Relaxed structures from a DFT study of interstitial Li in Dy2O3 (Ia-3)

They can include metastable forms and reference structures, such as a clean host or a free molecule. Learned potentials proposed many of the starting structures, and made any amorphous part.

A periodic cell (Dy32LiO48, charge +1), relaxed in r2SCAN:
81
Lattice="0 0 -10.5989 0 10.5989 0 10.5989 0 0" pbc="T T T"
Dy 7.956 2.298 -10.594
Dy 2.658 8.284 -10.596
O 3.81 1.377 -9.564
O 6.791 3.915 -9.561
O 1.485 6.681 -9.553
O 9.075 9.209 -9.544
O 9.659 1.372 -9.163
O 1.02 3.818 -9.229
O 6.321 6.788 -9.227
O 4.251 9.112 -9.225
O 6.665 1.064 -9.119
O 3.91 4.253 -9.107
O 9.201 6.313 -9.117
O 1.321 9.593 -9.054
Dy 5.287 2.668 -8.3
Dy 10.569 7.863 -8.309
Dy 3.061 0.001 -7.951
Dy 8.193 0 -7.951
Dy 2.305 5.3 -7.95
Dy 7.577 5.3 -7.951
Li 0.247 10.594 -7.941
Dy 10.569 2.736 -7.592
Dy 5.287 7.932 -7.601
O 1.321 1.005 -6.843
O 9.201 4.287 -6.784
O 3.909 6.347 -6.792
O 6.666 9.536 -6.782
O 4.251 1.489 -6.675
O 6.322 3.811 -6.674
O 1.02 6.781 -6.671
O 9.663 9.231 -6.739
O 9.074 1.39 -6.36
O 1.486 3.917 -6.347
O 6.792 6.684 -6.339
O 3.81 9.223 -6.337
Dy 2.658 2.314 -5.305
Dy 7.922 3.001 -5.297
Dy 5.285 5.309 -5.293
Dy 10.588 5.3 -5.28
Dy 2.629 7.618 -5.301
Dy 7.957 8.302 -5.307
Dy 5.291 10.591 -5.282
Dy 10.556 0.055 -5.188
O 6.785 1.37 -4.253
O 3.789 3.922 -4.261
O 9.094 6.679 -4.263
O 1.474 9.248 -4.249
O 1.062 1.531 -3.923
O 9.539 3.799 -3.925
O 4.233 6.802 -3.928
O 6.359 9.085 -3.938
O 3.928 1.045 -3.803
O 6.654 4.261 -3.801
O 1.362 6.346 -3.802
O 9.21 9.551 -3.793
Dy 5.291 2.659 -2.987
Dy 10.596 7.931 -2.994
Dy 2.323 0 -2.65
Dy 7.581 0.001 -2.65
Dy 2.982 5.3 -2.65
Dy 8.276 5.299 -2.651
Dy 10.594 2.667 -2.306
Dy 5.29 7.941 -2.314
O 9.211 1.046 -1.507
O 1.362 4.253 -1.499
O 6.654 6.339 -1.501
O 3.927 9.555 -1.497
O 6.358 1.515 -1.363
O 4.233 3.798 -1.373
O 9.538 6.8 -1.377
O 1.061 9.07 -1.376
O 1.476 1.353 -1.053
O 9.093 3.921 -1.039
O 3.79 6.677 -1.04
O 6.785 9.229 -1.049
Dy 10.556 10.547 -0.108
Dy 5.292 0.008 -0.02
Dy 2.629 2.982 0
Dy 5.285 5.29 -0.008
Dy 10.588 5.299 -0.022
Dy 7.921 7.598 -0.004

A periodic cell (Dy32LiO48, charge -1), relaxed in r2SCAN:
81
Lattice="0 0 -10.5989 0 10.5989 0 10.5989 0 0" pbc="T T T"
Dy 2.65 8.265 -10.584
Dy 10.473 5.184 -10.503
Dy 8.075 2.395 -10.442
O 6.625 3.888 -9.69
O 3.814 1.361 -9.568
O 9.061 9.208 -9.558
O 1.47 6.667 -9.527
O 1.128 3.797 -9.213
O 6.319 6.76 -9.243
O 4.265 9.085 -9.226
O 6.687 1.044 -9.125
O 9.79 1.227 -9.113
O 3.902 4.262 -9.105
O 9.18 6.417 -9.094
O 1.342 9.575 -9.06
Dy 5.288 2.662 -8.329
Dy 10.576 7.879 -8.296
Dy 7.659 5.143 -8.077
Li 0.3 0.059 -7.98
Dy 8.219 0.011 -7.942
Dy 2.307 5.292 -7.944
Dy 3.081 10.581 -7.947
Dy 10.404 2.852 -7.691
Dy 5.333 7.896 -7.603
O 1.368 0.949 -6.816
O 3.917 6.351 -6.795
O 6.68 9.537 -6.781
O 4.257 1.481 -6.685
O 6.307 3.803 -6.702
O 1.031 6.801 -6.651
O 9.662 9.238 -6.729
O 9.165 4.404 -6.62
O 9.086 1.415 -6.336
O 1.455 3.934 -6.349
O 6.799 6.689 -6.308
O 3.839 9.211 -6.331
Dy 5.305 0.002 -5.288
Dy 2.625 2.316 -5.348
Dy 7.923 3.027 -5.301
Dy 0.007 5.3 -5.25
Dy 5.307 5.313 -5.322
Dy 2.639 7.626 -5.297
Dy 7.963 8.296 -5.306
Dy 10.568 0.072 -5.207
O 6.783 1.379 -4.257
O 3.77 3.928 -4.282
O 9.11 6.702 -4.236
O 1.483 9.248 -4.243
O 1.069 1.532 -3.923
O 9.546 3.799 -3.913
O 4.237 6.799 -3.936
O 6.362 9.1 -3.936
O 3.922 1.043 -3.823
O 6.644 4.265 -3.811
O 1.374 6.376 -3.777
O 9.222 9.569 -3.776
Dy 5.285 2.66 -2.987
Dy 10.589 7.928 -2.964
Dy 2.332 0 -2.653
Dy 2.956 5.289 -2.651
Dy 8.263 5.31 -2.656
Dy 7.582 0.04 -2.625
Dy 10.585 2.664 -2.312
Dy 5.285 7.949 -2.327
O 9.214 1.054 -1.476
O 1.338 4.231 -1.485
O 6.628 6.351 -1.518
O 3.928 9.555 -1.496
O 6.305 1.499 -1.39
O 4.203 3.808 -1.395
O 9.511 6.788 -1.357
O 1.085 9.054 -1.378
O 1.48 1.334 -1.059
O 9.061 3.913 -1.139
O 3.758 6.689 -1.075
O 6.785 9.231 -1.063
Dy 10.546 10.516 -0.12
Dy 5.32 0.027 -0.033
Dy 2.628 2.971 -0.003
Dy 5.243 5.305 -0.017
Dy 7.913 7.604 0

A periodic cell (Dy32LiO48, atomic moments summing to 0.6 μB), relaxed in r2SCAN:
81
Lattice="0 0 -10.5989 0 10.5989 0 10.5989 0 0" pbc="T T T"
Dy 2.655 8.275 -10.59
Dy 8.033 2.362 -10.492
Dy 10.511 5.218 -10.54
O 3.811 1.368 -9.566
O 6.671 3.908 -9.632
O 9.069 9.2 -9.554
O 1.471 6.671 -9.545
O 1.095 3.804 -9.221
O 6.323 6.767 -9.233
O 4.261 9.101 -9.223
O 6.682 1.063 -9.106
O 9.748 1.256 -9.136
O 3.9 4.26 -9.108
O 9.19 6.378 -9.097
O 1.334 9.583 -9.061
Dy 5.276 2.667 -8.315
Dy 10.576 7.875 -8.3
Li 0.279 0.063 -7.997
Dy 7.627 5.202 -8.023
Dy 2.303 5.297 -7.949
Dy 3.068 10.593 -7.947
Dy 8.209 10.59 -7.947
Dy 10.455 2.816 -7.662
Dy 5.311 7.909 -7.603
O 1.329 1.002 -6.846
O 3.916 6.345 -6.794
O 6.669 9.53 -6.782
O 4.247 1.484 -6.678
O 6.321 3.793 -6.689
O 9.183 4.356 -6.662
O 1.028 6.793 -6.658
O 9.652 9.225 -6.728
O 9.067 1.404 -6.355
O 1.458 3.922 -6.356
O 6.812 6.665 -6.348
O 3.822 9.217 -6.335
Dy 2.634 2.317 -5.328
Dy 7.925 3.014 -5.288
Dy 0.005 5.302 -5.256
Dy 5.3 5.306 -5.311
Dy 2.637 7.62 -5.298
Dy 7.957 8.292 -5.309
Dy 5.297 10.597 -5.285
Dy 10.559 0.065 -5.209
O 3.783 3.924 -4.274
O 1.476 9.249 -4.255
O 6.783 1.372 -4.248
O 9.103 6.693 -4.247
O 1.06 1.53 -3.926
O 9.544 3.801 -3.912
O 4.243 6.798 -3.934
O 6.361 9.091 -3.937
O 3.927 1.047 -3.811
O 6.649 4.264 -3.805
O 1.374 6.365 -3.784
O 9.215 9.563 -3.786
Dy 5.294 2.659 -2.981
Dy 10.592 7.929 -2.98
Dy 2.328 0 -2.658
Dy 8.27 5.309 -2.654
Dy 7.583 0.023 -2.634
Dy 2.971 5.293 -2.65
Dy 10.591 2.667 -2.307
Dy 5.288 7.948 -2.319
O 9.21 1.056 -1.483
O 1.345 4.247 -1.486
O 6.64 6.347 -1.511
O 3.933 9.564 -1.493
O 6.357 1.528 -1.351
O 4.216 3.801 -1.386
O 9.531 6.787 -1.36
O 1.081 9.055 -1.385
O 1.48 1.34 -1.06
O 9.069 3.917 -1.105
O 3.77 6.689 -1.062
O 6.788 9.233 -1.052
Dy 10.552 10.519 -0.127
Dy 5.312 0.023 -0.021
Dy 2.629 2.975 -0.006
Dy 5.256 5.301 -0.017
Dy 7.918 7.596 -0.002

A periodic cell (Dy32LiO48, charge +1), relaxed in r2SCAN:
81
Lattice="0 0 -10.5989 0 10.5989 0 10.5989 0 0" pbc="T T T"
Dy 8.043 2.278 -10.57
Dy 2.569 2.982 -10.565
Dy 10.592 5.308 -10.593
Dy 5.219 5.421 -10.551
Dy 2.615 8.285 -10.595
Dy 5.328 10.489 -10.558
Dy 10.592 10.564 -10.591
O 6.644 3.849 -9.688
O 3.877 1.397 -9.613
O 1.486 6.664 -9.539
O 9.083 9.215 -9.541
O 9.575 1.467 -9.2
O 1.005 3.8 -9.207
O 6.335 6.799 -9.21
O 4.242 9.076 -9.212
O 6.665 1.057 -9.083
O 3.896 4.231 -9.073
O 9.205 6.324 -9.1
O 1.364 9.547 -9.093
Dy 10.58 7.938 -8.278
Dy 5.276 2.64 -8.187
Dy 7.578 5.277 -7.966
Dy 2.982 10.592 -7.952
Dy 2.281 5.29 -7.924
Dy 8.28 10.582 -7.923
Dy 10.587 2.64 -7.577
Dy 5.285 7.941 -7.578
O 1.367 1.03 -6.79
O 9.197 4.251 -6.796
O 3.913 6.334 -6.789
O 6.653 9.542 -6.785
O 4.226 1.473 -6.655
O 6.346 3.806 -6.67
O 1.021 6.788 -6.658
O 9.541 9.089 -6.658
O 6.802 6.647 -6.361
O 9.092 1.363 -6.326
O 1.472 3.915 -6.321
O 3.777 9.221 -6.349
Dy 2.615 2.288 -5.287
Dy 7.953 2.989 -5.288
Dy 5.291 5.31 -5.294
Dy 10.571 5.297 -5.289
Dy 2.625 7.601 -5.294
Dy 7.941 8.274 -5.293
Dy 5.277 10.569 -5.288
Dy 10.59 10.58 -5.29
O 6.773 1.366 -4.25
O 3.794 3.916 -4.25
O 9.079 6.66 -4.232
O 1.482 9.214 -4.239
O 1.031 1.48 -3.913
O 9.538 3.797 -3.91
O 4.24 6.787 -3.931
O 6.333 9.092 -3.924
O 3.907 1.027 -3.805
O 6.659 4.255 -3.814
O 1.36 6.326 -3.793
O 9.205 9.549 -3.791
Dy 5.283 2.641 -3.068
Dy 10.582 7.938 -2.984
Dy 2.968 5.292 -2.661
Dy 7.598 10.595 -2.656
Dy 8.263 5.286 -2.628
Dy 2.299 10.585 -2.634
Dy 10.591 2.637 -2.307
Dy 5.28 7.944 -2.326
O 9.206 1.035 -1.482
O 1.378 4.236 -1.487
O 6.633 6.345 -1.476
O 3.928 9.544 -1.474
O 9.536 6.784 -1.365
O 1.03 9.087 -1.364
O 6.298 1.542 -1.324
O 4.292 3.75 -1.319
O 3.749 6.673 -1.064
O 6.803 9.218 -1.057
O 1.47 1.357 -1.025
O 9.112 3.916 -1.021
Li 5.401 2.723 -0.265
Dy 7.951 7.599 0.001

A periodic cell (Dy64LiO96, charge +1), relaxed in r2SCAN:
161
Lattice="-10.5989 -10.5989 0 -10.5989 0 -10.5989 0 -10.5989 -10.5989" pbc="T T T"
O -12.116 -11.987 -20.136
O -14.861 -14.412 -19.823
O -17.281 -16.952 -19.704
Dy -13.602 -15.918 -18.549
Dy -12.998 -10.598 -18.548
Li -10.347 -10.604 -18.541
Dy -15.909 -13.263 -18.206
Dy -10.619 -7.862 -18.187
O -17.267 -14.862 -17.393
O -14.527 -11.665 -17.385
O -9.272 -9.595 -17.443
O -16.95 -19.702 -17.275
O -14.857 -17.399 -17.268
O -11.529 -11.971 -17.337
O -12.115 -9.21 -16.959
O -19.707 -17.277 -16.944
O -14.385 -14.521 -16.945
Dy -13.245 -18.208 -15.899
Dy -15.888 -15.893 -15.894
Dy -18.546 -13.591 -15.9
Dy -13.225 -12.896 -15.913
Dy -15.907 -10.609 -15.888
Dy -7.938 -8.286 -15.9
Dy -10.601 -5.288 -15.882
Dy -10.636 -10.544 -15.785
O -14.402 -19.823 -14.851
O -17.393 -17.277 -14.863
O -12.09 -14.518 -14.863
O -14.402 -9.233 -14.854
O -9.116 -11.948 -14.847
O -11.644 -17.393 -14.523
O -16.942 -14.405 -14.525
O -14.827 -12.116 -14.541
O -9.535 -9.068 -14.519
O -11.649 -6.801 -14.526
O -14.523 -16.942 -14.403
O -19.82 -14.859 -14.402
O -9.231 -14.846 -14.401
O -11.979 -11.65 -14.4
O -6.665 -9.546 -14.404
Dy -15.889 -18.542 -13.584
Dy -10.593 -13.253 -13.58
Dy -2.999 -10.597 -13.257
Dy -18.197 -15.898 -13.249
Dy -12.906 -15.898 -13.249
Dy -13.598 -10.601 -13.24
Dy -8.277 -10.591 -13.237
Dy -12.912 -5.299 -13.249
Dy -10.594 -18.544 -12.917
Dy -15.889 -13.255 -12.914
Dy -5.304 -13.25 -12.908
Dy -10.598 -7.936 -12.896
O -11.979 -20.147 -12.096
O -9.231 -16.951 -12.096
O -14.524 -14.855 -12.095
O -17.264 -11.652 -12.093
O -6.667 -11.637 -12.096
O -11.967 -9.556 -12.107
O -9.222 -6.338 -12.095
O -11.644 -14.403 -11.974
O -20.134 -12.128 -11.977
O -9.546 -12.093 -11.972
O -14.851 -9.105 -11.974
O -4.229 -9.082 -11.957
O -6.343 -6.793 -11.972
O -11.648 -3.798 -11.971
O -12.09 -17.278 -11.635
O -17.393 -14.52 -11.634
O -6.798 -14.526 -11.646
O -14.402 -11.974 -11.646
O -3.804 -11.965 -11.643
O -9.101 -9.223 -11.644
O -12.098 -6.673 -11.646
Dy -7.96 -18.216 -10.599
Dy -15.888 -15.903 -10.603
Dy -10.595 -15.885 -10.602
Dy -5.311 -15.904 -10.601
Dy -13.245 -13.588 -10.598
Dy -18.538 -12.912 -10.597
Dy -7.946 -12.905 -10.595
Dy -15.887 -10.598 -10.607
Dy -10.596 -10.6 -10.597
Dy -5.308 -10.589 -10.61
Dy -13.246 -8.296 -10.597
Dy -2.627 -8.301 -10.585
Dy -7.947 -7.607 -10.598
Dy -10.601 -5.311 -10.615
Dy -13.267 -3.002 -10.604
O -9.097 -14.523 -9.552
O -12.091 -11.972 -9.554
O -17.38 -9.226 -9.563
O -6.794 -9.223 -9.553
O -14.41 -6.68 -9.562
O -3.787 -6.677 -9.552
O -9.109 -3.921 -9.553
O -9.571 -17.384 -9.226
O -14.857 -14.398 -9.229
O -16.95 -12.094 -9.223
O -6.332 -12.088 -9.228
O -0.934 -9.224 -9.161
O -11.641 -9.102 -9.23
O -9.552 -6.791 -9.23
O -11.971 -14.852 -9.104
O -9.222 -11.644 -9.104
O -14.524 -9.559 -9.104
O -3.929 -9.533 -9.113
O -6.668 -6.336 -9.104
O -11.987 -4.287 -9.115
O -9.272 -1.004 -9.053
Dy -10.596 -13.246 -8.288
Dy -15.89 -7.945 -8.3
Dy -5.31 -7.935 -8.291
Dy -10.619 -2.738 -8.31
Dy -8.288 -15.889 -7.953
Dy -18.129 -10.599 -7.949
Dy -12.901 -10.599 -7.949
Dy -7.606 -10.599 -7.949
Dy -8.288 -5.309 -7.945
Dy -3.003 -5.281 -7.948
Dy -10.596 -7.952 -7.61
Dy -5.291 -2.654 -7.599
O -14.524 -11.639 -6.794
O -9.222 -9.554 -6.795
O -11.97 -6.345 -6.795
O -1.388 -6.312 -6.784
O -6.683 -4.245 -6.793
O -9.552 -14.407 -6.668
O -11.641 -12.096 -6.668
O -6.332 -9.109 -6.67
O -4.262 -6.786 -6.674
O -9.571 -3.815 -6.672
O -6.794 -11.974 -6.345
O -12.091 -9.226 -6.344
O -9.097 -6.675 -6.346
O -3.811 -3.919 -6.337
O -6.781 -1.373 -6.336
Dy -13.246 -12.901 -5.302
Dy -15.887 -10.6 -5.291
Dy -10.596 -10.598 -5.301
Dy -7.945 -8.293 -5.302
Dy -2.669 -7.597 -5.294
Dy -10.595 -5.313 -5.296
Dy -5.311 -5.294 -5.298
Dy -7.96 -2.981 -5.3
O -9.1 -11.974 -4.255
O -6.798 -6.672 -4.252
O -1.499 -3.926 -4.253
O -9.546 -9.105 -3.927
O -6.355 -3.795 -3.928
O -4.252 -1.494 -3.924
O -11.967 -11.642 -3.791
O -6.667 -9.561 -3.803
O -3.935 -6.341 -3.8
Dy -10.598 -13.261 -3.002
Dy -5.304 -7.948 -2.991
Dy -8.278 -10.607 -2.661
Dy -7.614 -5.299 -2.65
O -3.936 -4.258 -1.5
O -6.355 -6.804 -1.371
O -9.116 -9.249 -1.051
Dy -10.635 -10.653 -0.11

A periodic cell (Dy64LiO96, charge -1), relaxed in r2SCAN:
161
Lattice="-10.5989 -10.5989 0 -10.5989 0 -10.5989 0 -10.5989 -10.5989" pbc="T T T"
O -12.114 -12.028 -20.147
O -14.855 -14.423 -19.823
O -17.235 -16.951 -19.698
Dy -13.594 -15.919 -18.551
Li -10.282 -10.543 -18.583
Dy -12.97 -10.593 -18.547
Dy -15.895 -13.261 -18.212
O -17.249 -14.854 -17.396
O -14.514 -11.67 -17.381
O -9.216 -9.664 -17.407
O -16.926 -19.712 -17.279
O -14.847 -17.4 -17.279
O -11.534 -11.983 -17.331
O -19.731 -17.273 -16.948
O -14.373 -14.525 -16.945
O -12.101 -9.197 -16.938
Dy -13.244 -18.212 -15.904
Dy -15.889 -15.904 -15.901
Dy -18.538 -13.589 -15.903
Dy -13.215 -12.896 -15.91
Dy -15.889 -10.599 -15.903
Dy -7.964 -8.293 -15.938
Dy -10.575 -5.299 -15.852
Dy -10.612 -10.537 -15.809
O -14.39 -19.827 -14.855
O -17.399 -17.277 -14.887
O -12.076 -14.52 -14.879
O -9.103 -11.965 -14.832
O -14.403 -9.234 -14.847
O -11.633 -17.405 -14.56
O -16.927 -14.408 -14.537
O -14.826 -12.113 -14.545
O -9.527 -9.075 -14.513
O -11.642 -6.803 -14.481
O -14.527 -16.949 -14.419
O -9.227 -14.862 -14.403
O -19.802 -14.827 -14.376
O -11.967 -11.66 -14.395
O -6.665 -9.557 -14.415
Dy -15.89 -18.554 -13.581
Dy -10.592 -13.277 -13.561
Dy -18.201 -15.904 -13.265
Dy -12.914 -15.895 -13.262
Dy -13.587 -10.602 -13.249
Dy -8.267 -10.602 -13.238
Dy -2.994 -10.576 -13.224
Dy -12.905 -5.302 -13.246
Dy -10.594 -18.548 -12.926
Dy -15.888 -13.254 -12.923
Dy -5.3 -13.259 -12.911
Dy -10.592 -7.946 -12.892
O -11.968 -20.146 -12.071
O -9.234 -16.986 -12.083
O -14.542 -14.85 -12.115
O -6.666 -11.66 -12.097
O -17.251 -11.642 -12.097
O -11.964 -9.561 -12.103
O -9.227 -6.341 -12.1
O -11.668 -14.427 -11.967
O -20.099 -12.149 -11.986
O -9.547 -12.101 -11.964
O -14.845 -9.105 -11.975
O -4.26 -9.095 -11.971
O -6.373 -6.792 -11.994
O -11.64 -3.801 -11.962
O -12.119 -17.295 -11.757
O -17.421 -14.507 -11.676
O -14.395 -11.969 -11.66
O -6.793 -14.542 -11.642
O -3.799 -11.98 -11.645
O -9.095 -9.233 -11.642
O -12.091 -6.674 -11.631
Dy -7.948 -18.237 -10.603
Dy -13.242 -13.587 -10.6
Dy -18.523 -12.915 -10.596
Dy -7.956 -12.936 -10.588
Dy -15.876 -10.608 -10.607
Dy -10.589 -10.608 -10.596
Dy -5.281 -10.576 -10.624
Dy -13.238 -8.301 -10.599
Dy -7.946 -7.61 -10.606
Dy -15.902 -5.316 -10.605
Dy -10.593 -5.312 -10.613
Dy -5.327 -5.288 -10.613
Dy -13.265 -3.013 -10.603
Dy -10.705 -16.013 -10.49
Dy -2.52 -8.198 -10.456
O -3.962 -6.71 -9.672
O -12.094 -11.946 -9.562
O -17.358 -9.243 -9.563
O -6.796 -9.233 -9.56
O -14.392 -6.686 -9.564
O -9.1 -3.929 -9.555
O -9.11 -14.543 -9.526
O -9.439 -17.411 -9.209
O -14.851 -14.429 -9.25
O -16.915 -12.114 -9.228
O -6.334 -12.103 -9.23
O -11.633 -9.1 -9.231
O -9.56 -6.799 -9.233
O -11.985 -14.751 -9.088
O -9.217 -11.642 -9.109
O -14.509 -9.563 -9.107
O -3.905 -9.555 -9.117
O -0.795 -9.39 -9.108
O -6.708 -6.343 -9.11
O -11.977 -4.297 -9.111
O -9.242 -1.04 -9.057
Dy -10.587 -13.251 -8.28
Dy -15.881 -7.953 -8.302
Dy -5.304 -7.946 -8.318
Dy -10.611 -2.73 -8.308
Dy -2.913 -5.439 -8.07
Dy -8.271 -15.905 -7.951
Dy -7.596 -10.61 -7.957
Dy -18.104 -10.621 -7.937
Dy -12.895 -10.605 -7.946
Dy -8.288 -5.311 -7.946
Dy -0.184 -7.746 -7.7
Dy -10.593 -7.956 -7.611
Dy -5.248 -2.701 -7.602
O -14.51 -11.65 -6.797
O -9.219 -9.561 -6.805
O -11.965 -6.348 -6.806
O -6.678 -4.259 -6.795
O -9.536 -14.403 -6.651
O -11.636 -12.093 -6.661
O -6.34 -9.121 -6.677
O -4.275 -6.805 -6.694
O -9.564 -3.815 -6.671
O -1.419 -6.214 -6.614
O -9.094 -6.682 -6.351
O -6.779 -11.977 -6.345
O -12.085 -9.226 -6.347
O -3.791 -3.935 -6.33
O -6.75 -1.396 -6.332
Dy -13.241 -12.926 -5.299
Dy -10.594 -10.603 -5.299
Dy -7.937 -8.297 -5.308
Dy -2.659 -7.583 -5.296
Dy -10.592 -5.315 -5.297
Dy -5.279 -5.293 -5.321
Dy -7.948 -2.988 -5.296
Dy -5.277 -0.011 -5.286
O -9.092 -11.969 -4.263
O -6.796 -6.679 -4.252
O -1.483 -3.918 -4.218
O -9.535 -9.109 -3.939
O -6.356 -3.806 -3.927
O -4.243 -1.497 -3.92
O -11.957 -11.627 -3.783
O -6.658 -9.566 -3.811
O -3.93 -6.344 -3.798
Dy -10.593 -13.254 -2.996
Dy -5.299 -7.947 -2.996
Dy -8.267 -10.608 -2.663
Dy -7.624 -5.316 -2.637
O -3.932 -4.267 -1.501
O -6.34 -6.807 -1.375
O -9.104 -9.271 -1.062
Dy -0.041 -0.085 -0.125

A periodic cell (Dy64LiO96, atomic moments summing to 0.6 μB), relaxed in r2SCAN:
161
Lattice="-10.5989 -10.5989 0 -10.5989 0 -10.5989 0 -10.5989 -10.5989" pbc="T T T"
O -12.108 -12.011 -20.14
O -14.853 -14.414 -19.818
O -17.246 -16.943 -19.698
Li -10.304 -10.532 -18.592
Dy -13.591 -15.911 -18.544
Dy -12.975 -10.602 -18.545
Dy -15.893 -13.256 -18.204
Dy -10.71 -7.782 -18.247
O -17.251 -14.85 -17.389
O -14.515 -11.665 -17.376
O -9.251 -9.602 -17.435
O -16.934 -19.702 -17.271
O -14.845 -17.395 -17.269
O -11.534 -11.976 -17.325
O -12.114 -9.196 -16.951
O -19.72 -17.269 -16.946
O -14.374 -14.519 -16.938
Dy -13.239 -18.204 -15.895
Dy -15.883 -15.895 -15.892
Dy -18.534 -13.584 -15.894
Dy -13.217 -12.893 -15.902
Dy -15.891 -10.596 -15.891
Dy -7.947 -8.278 -15.918
Dy -10.579 -5.286 -15.857
Dy -10.618 -10.532 -15.802
O -17.391 -17.27 -14.869
O -12.075 -14.511 -14.863
O -14.389 -19.82 -14.844
O -9.104 -11.948 -14.839
O -14.398 -9.227 -14.843
O -11.631 -17.393 -14.541
O -16.927 -14.401 -14.526
O -14.821 -12.107 -14.536
O -9.526 -9.067 -14.515
O -11.638 -6.793 -14.49
O -14.519 -16.939 -14.406
O -19.803 -14.833 -14.381
O -9.219 -14.846 -14.396
O -11.965 -11.647 -14.394
O -6.659 -9.544 -14.402
Dy -15.88 -18.542 -13.574
Dy -10.584 -13.26 -13.565
Dy -18.194 -15.895 -13.251
Dy -12.903 -15.89 -13.252
Dy -13.586 -10.592 -13.241
Dy -8.266 -10.591 -13.234
Dy -2.989 -10.577 -13.231
Dy -12.902 -5.295 -13.24
Dy -10.587 -18.539 -12.918
Dy -15.884 -13.247 -12.911
Dy -5.296 -13.248 -12.904
Dy -10.589 -7.936 -12.889
O -11.968 -20.136 -12.072
O -9.23 -16.961 -12.079
O -14.525 -14.844 -12.101
O -17.249 -11.637 -12.09
O -6.657 -11.638 -12.089
O -11.959 -9.553 -12.098
O -9.219 -6.335 -12.092
O -11.645 -14.414 -11.96
O -20.104 -12.137 -11.98
O -9.538 -12.091 -11.963
O -14.842 -9.099 -11.968
O -6.355 -6.787 -11.979
O -11.638 -3.793 -11.961
O -4.225 -9.072 -11.946
O -12.104 -17.282 -11.707
O -17.403 -14.507 -11.652
O -6.789 -14.527 -11.64
O -14.388 -11.965 -11.649
O -3.794 -11.966 -11.638
O -9.09 -9.222 -11.639
O -12.086 -6.667 -11.63
Dy -7.945 -18.225 -10.595
Dy -15.904 -15.887 -10.605
Dy -13.236 -13.581 -10.592
Dy -18.52 -12.908 -10.592
Dy -7.944 -12.915 -10.587
Dy -15.873 -10.598 -10.601
Dy -10.584 -10.597 -10.591
Dy -5.281 -10.574 -10.608
Dy -13.235 -8.292 -10.594
Dy -7.942 -7.6 -10.596
Dy -15.898 -5.307 -10.6
Dy -10.589 -5.304 -10.607
Dy -13.261 -3.004 -10.597
Dy -10.658 -15.959 -10.528
Dy -2.558 -8.235 -10.503
O -12.084 -11.95 -9.553
O -17.359 -9.231 -9.558
O -6.786 -9.222 -9.553
O -14.393 -6.677 -9.557
O -3.894 -6.682 -9.611
O -9.104 -14.531 -9.537
O -9.098 -3.916 -9.547
O -9.476 -17.394 -9.212
O -14.844 -14.41 -9.233
O -16.925 -12.097 -9.218
O -6.325 -12.089 -9.224
O -11.63 -9.095 -9.224
O -9.552 -6.789 -9.225
O -11.973 -14.783 -9.084
O -9.211 -11.638 -9.101
O -14.509 -9.554 -9.099
O -3.903 -9.529 -9.1
O -0.836 -9.338 -9.125
O -6.688 -6.332 -9.102
O -11.974 -4.287 -9.106
O -9.25 -1.017 -9.054
Dy -10.585 -13.242 -8.278
Dy -15.881 -7.942 -8.295
Dy -5.305 -7.931 -8.3
Dy -10.61 -2.725 -8.302
Dy -2.947 -5.363 -8.007
Dy -8.27 -15.893 -7.947
Dy -18.113 -10.6 -7.938
Dy -12.893 -10.597 -7.942
Dy -7.593 -10.597 -7.948
Dy -8.283 -5.303 -7.94
Dy -10.589 -7.947 -7.604
Dy -5.262 -2.673 -7.597
O -14.511 -11.641 -6.788
O -9.216 -9.552 -6.795
O -11.961 -6.34 -6.794
O -6.671 -4.247 -6.788
O -9.535 -14.397 -6.654
O -11.634 -12.089 -6.657
O -6.331 -9.109 -6.668
O -4.256 -6.796 -6.678
O -1.396 -6.247 -6.663
O -9.559 -3.807 -6.666
O -6.78 -11.969 -6.341
O -12.084 -9.221 -6.34
O -9.09 -6.671 -6.342
O -3.787 -3.931 -6.342
O -6.761 -1.377 -6.329
Dy -13.238 -12.913 -5.295
Dy -15.876 -10.598 -5.282
Dy -10.59 -10.594 -5.293
Dy -7.935 -8.288 -5.301
Dy -2.655 -7.582 -5.282
Dy -10.586 -5.306 -5.29
Dy -5.286 -5.29 -5.305
Dy -7.947 -2.978 -5.293
O -9.091 -11.965 -4.256
O -6.791 -6.669 -4.248
O -1.484 -3.916 -4.227
O -9.534 -9.1 -3.929
O -6.346 -3.796 -3.924
O -4.241 -1.489 -3.916
O -11.957 -11.627 -3.78
O -6.655 -9.555 -3.802
O -3.927 -6.335 -3.794
Dy -10.588 -13.251 -2.994
Dy -5.294 -7.94 -2.987
Dy -8.264 -10.602 -2.659
Dy -7.612 -5.301 -2.637
O -3.927 -4.255 -1.496
O -6.342 -6.799 -1.369
O -9.102 -9.256 -1.056
Dy -10.632 -10.67 -0.122
